Relaxed structures: Mg8YZn4

In Mg8YZn4, one Mg atom in 32 (14-fold site) was replaced by Li, Cu or Cd. All runs used one cell of 52 atoms, in which the atoms and the lattice relaxed.

Mg8YZn4 (I4/mmm), relaxed in r2SCAN:
{"group": "I4/mmm", "cell": {"a": 9.74, "c": 5.409}, "sites": [["Mg", "8i", 0, 0.3475, 0], ["Mg", "8j", 0, 0.2129, 0.5], ["Y", "2a", 0, 0, 0], ["Zn", "8f", 0.25, 0.25, 0.25]]}

Mg8YZn4 (I4/mmm), relaxed in PBEsol:
{"group": "I4/mmm", "cell": {"a": 9.699, "c": 5.384}, "sites": [["Mg", "8i", 0, 0.3468, 0], ["Mg", "8j", 0, 0.2123, 0.5], ["Y", "2a", 0, 0, 0], ["Zn", "8f", 0.25, 0.25, 0.25]]}

Mg8YZn4 (I4/mmm), relaxed in HSE06:
{"group": "I4/mmm", "cell": {"a": 9.824, "c": 5.454}, "sites": [["Mg", "8i", 0, 0.3478, 0], ["Mg", "8j", 0, 0.2121, 0.5], ["Y", "2a", 0, 0, 0], ["Zn", "8f", 0.25, 0.25, 0.25]]}

Mg8YZn4 (I4/mmm), relaxed in HSE12s:
{"group": "I4/mmm", "cell": {"a": 9.848, "c": 5.478}, "sites": [["Mg", "8i", 0, 0.348, 0], ["Mg", "8j", 0, 0.2121, 0.5], ["Y", "2a", 0, 0, 0], ["Zn", "8f", 0.25, 0.25, 0.25]]}

Li substituting for Mg (14-fold site) in Mg8YZn4 (I4/mmm), 1 in 32, relaxed in r2SCAN:
{"group": "Fmm2", "cell": {"a": 10.808, "b": 19.476, "c": 19.443}, "sites": [["Li", "4a", 0, 0, 0.1738], ["Mg", "4a", 0, 0, 0.324], ["Mg", "4a", 0, 0, 0.6733], ["Mg", "4a", 0, 0, 0.8261], ["Mg", "8b", 0.25, 0.25, 0.0766], ["Mg", "8b", 0.25, 0.25, 0.424], ["Mg", "8c", 0, 0.1428, 0.2493], ["Mg", "8c", 0, 0.1433, 0.75], ["Mg", "8c", 0, 0.1735, 0.5], ["Mg", "8c", 0, 0.1739, 0.9998], ["Mg", "8c", 0, 0.2498, 0.3562], ["Mg", "8c", 0, 0.25, 0.6437], ["Mg", "8d", 0.2461, 0, 0.1083], ["Mg", "8d", 0.2496, 0, 0.3931], ["Mg", "16e", 0.2498, 0.0762, 0.75], ["Mg", "16e", 0.2499, 0.1058, 0.0003], ["Y", "4a", 0, 0, 0.0001], ["Y", "4a", 0, 0, 0.5002], ["Y", "8b", 0.25, 0.25, 0.2503], ["Zn", "16e", 0.1233, 0.1242, 0.1249], ["Zn", "16e", 0.1247, 0.1247, 0.3748], ["Zn", "16e", 0.1252, 0.1251, 0.8751], ["Zn", "16e", 0.1253, 0.1247, 0.6249]]}

Li substituting for Mg (14-fold site) in Mg8YZn4 (I4/mmm), 1 in 32, relaxed in PBEsol:
{"group": "Fmm2", "cell": {"a": 10.753, "b": 19.393, "c": 19.365}, "sites": [["Li", "4a", 0, 0, 0.1735], ["Mg", "4a", 0, 0, 0.3243], ["Mg", "4a", 0, 0, 0.6729], ["Mg", "4a", 0, 0, 0.8264], ["Mg", "8b", 0.25, 0.25, 0.077], ["Mg", "8b", 0.25, 0.25, 0.4237], ["Mg", "8c", 0, 0.143, 0.2493], ["Mg", "8c", 0, 0.1436, 0.7499], ["Mg", "8c", 0, 0.1732, 0.5001], ["Mg", "8c", 0, 0.1736, 0.9998], ["Mg", "8c", 0, 0.2498, 0.3558], ["Mg", "8c", 0, 0.25, 0.1441], ["Mg", "8d", 0.2457, 0, 0.1081], ["Mg", "8d", 0.2496, 0, 0.3934], ["Mg", "16e", 0.2499, 0.0765, 0.2499], ["Mg", "16e", 0.25, 0.1055, 0.0003], ["Y", "4a", 0, 0, 0.0003], ["Y", "4a", 0, 0, 0.5002], ["Y", "8b", 0.25, 0.25, 0.2503], ["Zn", "16e", 0.1231, 0.124, 0.1248], ["Zn", "16e", 0.1247, 0.1248, 0.3748], ["Zn", "16e", 0.1252, 0.1251, 0.875], ["Zn", "16e", 0.1254, 0.1248, 0.625]]}

Li substituting for Mg (14-fold site) in Mg8YZn4 (I4/mmm), 1 in 32, relaxed in HSE06:
{"group": "Fmm2", "cell": {"a": 10.893, "b": 19.645, "c": 19.613}, "sites": [["Li", "4a", 0, 0, 0.1739], ["Mg", "4a", 0, 0, 0.324], ["Mg", "4a", 0, 0, 0.6735], ["Mg", "4a", 0, 0, 0.8258], ["Mg", "8b", 0.25, 0.25, 0.0765], ["Mg", "8b", 0.25, 0.25, 0.4242], ["Mg", "8c", 0, 0.1433, 0.2494], ["Mg", "8c", 0, 0.1437, 0.75], ["Mg", "8c", 0, 0.1737, 0.5], ["Mg", "8c", 0, 0.1741, 0.9999], ["Mg", "8c", 0, 0.2498, 0.3557], ["Mg", "8c", 0, 0.2499, 0.1442], ["Mg", "8d", 0.2462, 0, 0.1078], ["Mg", "8d", 0.2496, 0, 0.3935], ["Mg", "16e", 0.2499, 0.1053, 0.0003], ["Mg", "16e", 0.25, 0.076, 0.7499], ["Y", "4a", 0, 0, 0.5003], ["Y", "4a", 0, 0, 0.9999], ["Y", "8b", 0.25, 0.25, 0.2503], ["Zn", "16e", 0.1233, 0.124, 0.125], ["Zn", "16e", 0.1248, 0.1248, 0.3748], ["Zn", "16e", 0.1251, 0.125, 0.8751], ["Zn", "16e", 0.1252, 0.1247, 0.6249]]}

Cu substituting for Mg (14-fold site) in Mg8YZn4 (I4/mmm), 1 in 32, relaxed in r2SCAN:
{"group": "Fmm2", "cell": {"a": 10.784, "b": 19.403, "c": 19.385}, "sites": [["Cu", "4a", 0, 0, 0.829], ["Mg", "4a", 0, 0, 0.1723], ["Mg", "4a", 0, 0, 0.3268], ["Mg", "4a", 0, 0, 0.683], ["Mg", "8b", 0.25, 0.25, 0.0759], ["Mg", "8b", 0.25, 0.25, 0.4231], ["Mg", "8c", 0, 0.1398, 0.7517], ["Mg", "8c", 0, 0.1434, 0.25], ["Mg", "8c", 0, 0.1736, 0.4992], ["Mg", "8c", 0, 0.1737, 0.0007], ["Mg", "8c", 0, 0.2488, 0.6446], ["Mg", "8c", 0, 0.2489, 0.8558], ["Mg", "8d", 0.2434, 0, 0.8896], ["Mg", "8d", 0.2495, 0, 0.607], ["Mg", "16e", 0.2495, 0.0761, 0.7499], ["Mg", "16e", 0.2498, 0.1055, 0.4995], ["Y", "4a", 0, 0, 0.5017], ["Y", "4a", 0, 0, 0.9938], ["Y", "8b", 0.25, 0.25, 0.2496], ["Zn", "16e", 0.12, 0.1208, 0.8759], ["Zn", "16e", 0.1238, 0.1238, 0.625], ["Zn", "16e", 0.1261, 0.126, 0.1255], ["Zn", "16e", 0.1273, 0.1255, 0.3739]]}

Cu substituting for Mg (14-fold site) in Mg8YZn4 (I4/mmm), 1 in 32, relaxed in PBEsol:
{"group": "Fmm2", "cell": {"a": 10.733, "b": 19.319, "c": 19.304}, "sites": [["Cu", "4a", 0, 0, 0.8301], ["Mg", "4a", 0, 0, 0.1717], ["Mg", "4a", 0, 0, 0.3272], ["Mg", "4a", 0, 0, 0.6832], ["Mg", "8b", 0.25, 0.25, 0.0762], ["Mg", "8b", 0.25, 0.25, 0.4227], ["Mg", "8c", 0, 0.1401, 0.7517], ["Mg", "8c", 0, 0.1438, 0.25], ["Mg", "8c", 0, 0.1733, 0.499], ["Mg", "8c", 0, 0.1734, 0.0008], ["Mg", "8c", 0, 0.2486, 0.6449], ["Mg", "8c", 0, 0.2487, 0.8555], ["Mg", "8d", 0.2438, 0, 0.8897], ["Mg", "8d", 0.2495, 0, 0.6067], ["Mg", "16e", 0.2495, 0.0764, 0.7499], ["Mg", "16e", 0.2497, 0.1051, 0.4995], ["Y", "4a", 0, 0, 0.5022], ["Y", "4a", 0, 0, 0.9929], ["Y", "8b", 0.25, 0.25, 0.2496], ["Zn", "16e", 0.1198, 0.1204, 0.876], ["Zn", "16e", 0.1236, 0.1237, 0.6248], ["Zn", "16e", 0.1263, 0.1261, 0.1256], ["Zn", "16e", 0.1275, 0.1257, 0.3738]]}

Cu substituting for Mg (14-fold site) in Mg8YZn4 (I4/mmm), 1 in 32, relaxed in HSE06:
{"group": "Fmm2", "cell": {"a": 10.874, "b": 19.577, "c": 19.562}, "sites": [["Cu", "4a", 0, 0, 0.8295], ["Mg", "4a", 0, 0, 0.1726], ["Mg", "4a", 0, 0, 0.3265], ["Mg", "4a", 0, 0, 0.6829], ["Mg", "8b", 0.25, 0.25, 0.0758], ["Mg", "8b", 0.25, 0.25, 0.4233], ["Mg", "8c", 0, 0.1407, 0.7515], ["Mg", "8c", 0, 0.144, 0.2499], ["Mg", "8c", 0, 0.1737, 0.4992], ["Mg", "8c", 0, 0.1739, 0.0006], ["Mg", "8c", 0, 0.2488, 0.6449], ["Mg", "8c", 0, 0.2489, 0.8554], ["Mg", "8d", 0.2442, 0, 0.8903], ["Mg", "8d", 0.2496, 0, 0.6066], ["Mg", "16e", 0.2498, 0.105, 0.4996], ["Mg", "16e", 0.2498, 0.0759, 0.7499], ["Y", "4a", 0, 0, 0.5018], ["Y", "4a", 0, 0, 0.9944], ["Y", "8b", 0.25, 0.25, 0.2497], ["Zn", "16e", 0.1204, 0.1209, 0.8758], ["Zn", "16e", 0.1237, 0.1238, 0.6249], ["Zn", "16e", 0.126, 0.126, 0.1255], ["Zn", "16e", 0.1272, 0.1256, 0.3739]]}

Cd substituting for Mg (14-fold site) in Mg8YZn4 (I4/mmm), 1 in 32, relaxed in r2SCAN:
{"group": "Fmm2", "cell": {"a": 10.814, "b": 19.472, "c": 19.454}, "sites": [["Cd", "4a", 0, 0, 0.1749], ["Mg", "4a", 0, 0, 0.3242], ["Mg", "4a", 0, 0, 0.6737], ["Mg", "4a", 0, 0, 0.8268], ["Mg", "8b", 0.25, 0.25, 0.0759], ["Mg", "8b", 0.25, 0.25, 0.4235], ["Mg", "8c", 0, 0.1427, 0.2495], ["Mg", "8c", 0, 0.1436, 0.7501], ["Mg", "8c", 0, 0.1736, 0.5], ["Mg", "8c", 0, 0.1738, 0.9999], ["Mg", "8c", 0, 0.2496, 0.6436], ["Mg", "8c", 0, 0.2497, 0.3562], ["Mg", "8d", 0.2474, 0, 0.1077], ["Mg", "8d", 0.25, 0, 0.8934], ["Mg", "16e", 0.2494, 0.0765, 0.7503], ["Mg", "16e", 0.25, 0.1062, 0], ["Y", "4a", 0, 0, 0.0017], ["Y", "4a", 0, 0, 0.4997], ["Y", "8b", 0.25, 0.25, 0.2496], ["Zn", "16e", 0.1248, 0.1247, 0.3748], ["Zn", "16e", 0.125, 0.1252, 0.875], ["Zn", "16e", 0.1253, 0.1247, 0.6252], ["Zn", "16e", 0.1255, 0.1262, 0.1247]]}

Cd substituting for Mg (14-fold site) in Mg8YZn4 (I4/mmm), 1 in 32, relaxed in PBEsol:
{"group": "Fmm2", "cell": {"a": 10.758, "b": 19.39, "c": 19.372}, "sites": [["Cd", "4a", 0, 0, 0.8253], ["Mg", "4a", 0, 0, 0.1728], ["Mg", "4a", 0, 0, 0.3266], ["Mg", "4a", 0, 0, 0.6756], ["Mg", "8b", 0.25, 0.25, 0.0768], ["Mg", "8b", 0.25, 0.25, 0.4238], ["Mg", "8c", 0, 0.1429, 0.7506], ["Mg", "8c", 0, 0.144, 0.2499], ["Mg", "8c", 0, 0.1733, 0.4999], ["Mg", "8c", 0, 0.1735, 0.0002], ["Mg", "8c", 0, 0.2496, 0.6442], ["Mg", "8c", 0, 0.2498, 0.356], ["Mg", "8d", 0.2474, 0, 0.8926], ["Mg", "8d", 0.2499, 0, 0.1063], ["Mg", "16e", 0.2495, 0.0768, 0.2497], ["Mg", "16e", 0.25, 0.1058, 0.4999], ["Y", "4a", 0, 0, 0.5005], ["Y", "4a", 0, 0, 0.9978], ["Y", "8b", 0.25, 0.25, 0.2504], ["Zn", "16e", 0.1247, 0.1246, 0.6251], ["Zn", "16e", 0.1251, 0.1253, 0.1251], ["Zn", "16e", 0.1251, 0.1258, 0.8755], ["Zn", "16e", 0.1255, 0.1249, 0.3747]]}

Cd substituting for Mg (14-fold site) in Mg8YZn4 (I4/mmm), 1 in 32, relaxed in HSE06:
{"group": "Fmm2", "cell": {"a": 10.904, "b": 19.641, "c": 19.625}, "sites": [["Cd", "4a", 0, 0, 0.8252], ["Mg", "4a", 0, 0, 0.1734], ["Mg", "4a", 0, 0, 0.326], ["Mg", "4a", 0, 0, 0.6759], ["Mg", "8b", 0.25, 0.25, 0.0764], ["Mg", "8b", 0.25, 0.25, 0.4244], ["Mg", "8c", 0, 0.1432, 0.7504], ["Mg", "8c", 0, 0.1441, 0.2499], ["Mg", "8c", 0, 0.1738, 0.4999], ["Mg", "8c", 0, 0.1739, 0.0001], ["Mg", "8c", 0, 0.2497, 0.6442], ["Mg", "8c", 0, 0.2498, 0.356], ["Mg", "8d", 0.248, 0, 0.8929], ["Mg", "8d", 0.2499, 0, 0.1062], ["Mg", "16e", 0.2493, 0.0763, 0.2497], ["Mg", "16e", 0.25, 0.1058, 0.5], ["Y", "4a", 0, 0, 0.5006], ["Y", "4a", 0, 0, 0.9984], ["Y", "8b", 0.25, 0.25, 0.2504], ["Zn", "16e", 0.1247, 0.1246, 0.625], ["Zn", "16e", 0.125, 0.1252, 0.125], ["Zn", "16e", 0.1253, 0.1249, 0.3747], ["Zn", "16e", 0.1255, 0.126, 0.8753]]}

Cd substituting for Mg (14-fold site) in Mg8YZn4 (I4/mmm), 1 in 32, relaxed in HSE12s:
{"group": "Fmm2", "cell": {"a": 10.952, "b": 19.69, "c": 19.675}, "sites": [["Cd", "4a", 0, 0, 0.8253], ["Mg", "4a", 0, 0, 0.1736], ["Mg", "4a", 0, 0, 0.3259], ["Mg", "4a", 0, 0, 0.676], ["Mg", "8b", 0.25, 0.25, 0.0763], ["Mg", "8b", 0.25, 0.25, 0.4245], ["Mg", "8c", 0, 0.1432, 0.7504], ["Mg", "8c", 0, 0.1441, 0.2499], ["Mg", "8c", 0, 0.174, 0.5], ["Mg", "8c", 0, 0.174, 0], ["Mg", "8c", 0, 0.2497, 0.6441], ["Mg", "8c", 0, 0.2498, 0.356], ["Mg", "8d", 0.2482, 0, 0.8929], ["Mg", "8d", 0.2499, 0, 0.1062], ["Mg", "16e", 0.2493, 0.0762, 0.2497], ["Mg", "16e", 0.25, 0.1058, 0.5], ["Y", "4a", 0, 0, 0.5006], ["Y", "4a", 0, 0, 0.9986], ["Y", "8b", 0.25, 0.25, 0.2505], ["Zn", "16e", 0.1247, 0.1246, 0.625], ["Zn", "16e", 0.1249, 0.1251, 0.125], ["Zn", "16e", 0.1253, 0.1249, 0.3747], ["Zn", "16e", 0.1257, 0.126, 0.8752]]}
